Relaxed structures: Ca3HfPd4

In Ca3HfPd4, one Hf atom in 4 was replaced by Ti or Zr. All runs used one cell of 32 atoms, in which the atoms and the lattice relaxed.

Ca3HfPd4 (P4/mmm), relaxed in BEEF-vdW (VASP):
{"group": "P4/mmm", "cell": {"a": 3.467, "c": 14.461}, "sites": [["Ca", "1a", 0, 0, 0], ["Ca", "2g", 0, 0, 0.2533], ["Hf", "1b", 0, 0, 0.5], ["Pd", "2h", 0.5, 0.5, 0.1274], ["Pd", "2h", 0.5, 0.5, 0.3997]]}

Ca3HfPd4 (P4/mmm), relaxed in r2SCAN+SOC (our DFT code):
{"group": "P4/mmm", "cell": {"a": 3.407, "c": 14.32}, "sites": [["Ca", "1a", 0, 0, 0], ["Ca", "2g", 0, 0, 0.2519], ["Hf", "1b", 0, 0, 0.5], ["Pd", "2h", 0.5, 0.5, 0.1263], ["Pd", "2h", 0.5, 0.5, 0.3998]]}

Ca3HfPd4 (P4/mmm), relaxed in HSE06 (our DFT code):
{"group": "P4/mmm", "cell": {"a": 3.425, "c": 14.504}, "sites": [["Ca", "1a", 0, 0, 0], ["Ca", "2g", 0, 0, 0.2534], ["Hf", "1b", 0, 0, 0.5], ["Pd", "2h", 0.5, 0.5, 0.1271], ["Pd", "2h", 0.5, 0.5, 0.4011]]}

Ti substituting for Hf in Ca3HfPd4 (P4/mmm), 1 in 4, relaxed in r2SCAN (our DFT code):
{"group": "I4/mmm", "cell": {"a": 6.774, "c": 28.709}, "sites": [["Ca", "4d", 0, 0.5, 0.25], ["Ca", "4e", 0, 0, 0.1231], ["Ca", "4e", 0, 0, 0.2497], ["Ca", "4e", 0, 0, 0.377], ["Ca", "8g", 0, 0.5, 0.1237], ["Hf", "2b", 0, 0, 0.5], ["Hf", "4c", 0, 0.5, 0], ["Pd", "16m", 0.2452, 0.2452, 0.0495], ["Pd", "16m", 0.2492, 0.2492, 0.3135], ["Ti", "2a", 0, 0, 0]]}

Ti substituting for Hf in Ca3HfPd4 (P4/mmm), 1 in 4, relaxed in PBEsol (our DFT code):
{"group": "I4/mmm", "cell": {"a": 6.707, "c": 28.52}, "sites": [["Ca", "4d", 0, 0.5, 0.25], ["Ca", "4e", 0, 0, 0.1233], ["Ca", "4e", 0, 0, 0.2494], ["Ca", "4e", 0, 0, 0.3774], ["Ca", "8g", 0, 0.5, 0.1235], ["Hf", "2b", 0, 0, 0.5], ["Hf", "4c", 0, 0.5, 0], ["Pd", "16m", 0.2447, 0.2447, 0.0497], ["Pd", "16m", 0.2482, 0.2482, 0.3136], ["Ti", "2a", 0, 0, 0]]}

Ti substituting for Hf in Ca3HfPd4 (P4/mmm), 1 in 4, relaxed in BEEF-vdW (VASP):
{"group": "I4/mmm", "cell": {"a": 6.895, "c": 28.973}, "sites": [["Ca", "4d", 0, 0.5, 0.25], ["Ca", "4e", 0, 0, 0.1222], ["Ca", "4e", 0, 0, 0.25], ["Ca", "4e", 0, 0, 0.3775], ["Ca", "8g", 0, 0.5, 0.1231], ["Hf", "2b", 0, 0, 0.5], ["Hf", "4c", 0, 0.5, 0], ["Pd", "16m", 0.2465, 0.2465, 0.0496], ["Pd", "16m", 0.2499, 0.2499, 0.314], ["Ti", "2a", 0, 0, 0]]}

Ti substituting for Hf in Ca3HfPd4 (P4/mmm), 1 in 4, relaxed in r2SCAN+SOC (our DFT code):
{"group": "I4/mmm", "cell": {"a": 6.771, "c": 28.719}, "sites": [["Ca", "4d", 0, 0.5, 0.25], ["Ca", "4e", 0, 0, 0.1231], ["Ca", "4e", 0, 0, 0.2497], ["Ca", "4e", 0, 0, 0.3771], ["Ca", "8g", 0, 0.5, 0.1236], ["Hf", "2b", 0, 0, 0.5], ["Hf", "4c", 0, 0.5, 0], ["Pd", "16m", 0.2454, 0.2454, 0.0495], ["Pd", "16m", 0.2492, 0.2492, 0.3135], ["Ti", "2a", 0, 0, 0]]}

Ti substituting for Hf in Ca3HfPd4 (P4/mmm), 1 in 4, relaxed in HSE06 (our DFT code):
{"group": "I4/mmm", "cell": {"a": 6.81, "c": 29.006}, "sites": [["Ca", "4d", 0, 0.5, 0.25], ["Ca", "4e", 0, 0, 0.122], ["Ca", "4e", 0, 0, 0.25], ["Ca", "4e", 0, 0, 0.3776], ["Ca", "8g", 0, 0.5, 0.1229], ["Hf", "2b", 0, 0, 0.5], ["Hf", "4c", 0, 0.5, 0], ["Pd", "16m", 0.245, 0.245, 0.0489], ["Pd", "16m", 0.25, 0.25, 0.3139], ["Ti", "2a", 0, 0, 0]]}

Zr substituting for Hf in Ca3HfPd4 (P4/mmm), 1 in 4, relaxed in r2SCAN (our DFT code):
{"group": "I4/mmm", "cell": {"a": 6.827, "c": 28.637}, "sites": [["Ca", "4d", 0, 0.5, 0.25], ["Ca", "4e", 0, 0, 0.1243], ["Ca", "4e", 0, 0, 0.2502], ["Ca", "4e", 0, 0, 0.3755], ["Ca", "8g", 0, 0.5, 0.1243], ["Hf", "2b", 0, 0, 0.5], ["Hf", "4c", 0, 0.5, 0], ["Pd", "16m", 0.2478, 0.2478, 0.4498], ["Pd", "16m", 0.2492, 0.2492, 0.187], ["Zr", "2a", 0, 0, 0]]}

Zr substituting for Hf in Ca3HfPd4 (P4/mmm), 1 in 4, relaxed in PBEsol (our DFT code):
{"group": "I4/mmm", "cell": {"a": 6.76, "c": 28.432}, "sites": [["Ca", "4d", 0, 0.5, 0.25], ["Ca", "4e", 0, 0, 0.1242], ["Ca", "4e", 0, 0, 0.2503], ["Ca", "4e", 0, 0, 0.3756], ["Ca", "8g", 0, 0.5, 0.1242], ["Hf", "2b", 0, 0, 0.5], ["Hf", "4c", 0, 0.5, 0], ["Pd", "16m", 0.2482, 0.2482, 0.4496], ["Pd", "16m", 0.2491, 0.2491, 0.1869], ["Zr", "2a", 0, 0, 0]]}

Zr substituting for Hf in Ca3HfPd4 (P4/mmm), 1 in 4, relaxed in BEEF-vdW (VASP):
{"group": "I4/mmm", "cell": {"a": 6.942, "c": 28.936}, "sites": [["Ca", "4d", 0, 0.5, 0.25], ["Ca", "4e", 0, 0, 0.1235], ["Ca", "4e", 0, 0, 0.2501], ["Ca", "4e", 0, 0, 0.3762], ["Ca", "8g", 0, 0.5, 0.1235], ["Hf", "2b", 0, 0, 0.5], ["Hf", "4c", 0, 0.5, 0], ["Pd", "16m", 0.2476, 0.2476, 0.4498], ["Pd", "16m", 0.2494, 0.2494, 0.1863], ["Zr", "2a", 0, 0, 0]]}

Zr substituting for Hf in Ca3HfPd4 (P4/mmm), 1 in 4, relaxed in r2SCAN+SOC (our DFT code):
{"group": "I4/mmm", "cell": {"a": 6.824, "c": 28.641}, "sites": [["Ca", "4d", 0, 0.5, 0.25], ["Ca", "4e", 0, 0, 0.1242], ["Ca", "4e", 0, 0, 0.2503], ["Ca", "4e", 0, 0, 0.3755], ["Ca", "8g", 0, 0.5, 0.1242], ["Hf", "2b", 0, 0, 0.5], ["Hf", "4c", 0, 0.5, 0], ["Pd", "16m", 0.2476, 0.2476, 0.4498], ["Pd", "16m", 0.2492, 0.2492, 0.1869], ["Zr", "2a", 0, 0, 0]]}

Zr substituting for Hf in Ca3HfPd4 (P4/mmm), 1 in 4, relaxed in HSE06 (our DFT code):
{"group": "I4/mmm", "cell": {"a": 6.855, "c": 29.011}, "sites": [["Ca", "4d", 0, 0.5, 0.25], ["Ca", "4e", 0, 0, 0.1234], ["Ca", "4e", 0, 0, 0.2503], ["Ca", "4e", 0, 0, 0.3765], ["Ca", "8g", 0, 0.5, 0.1234], ["Hf", "2b", 0, 0, 0.5], ["Hf", "4c", 0, 0.5, 0], ["Pd", "16m", 0.2484, 0.2484, 0.4505], ["Pd", "16m", 0.2492, 0.2492, 0.1865], ["Zr", "2a", 0, 0, 0]]}
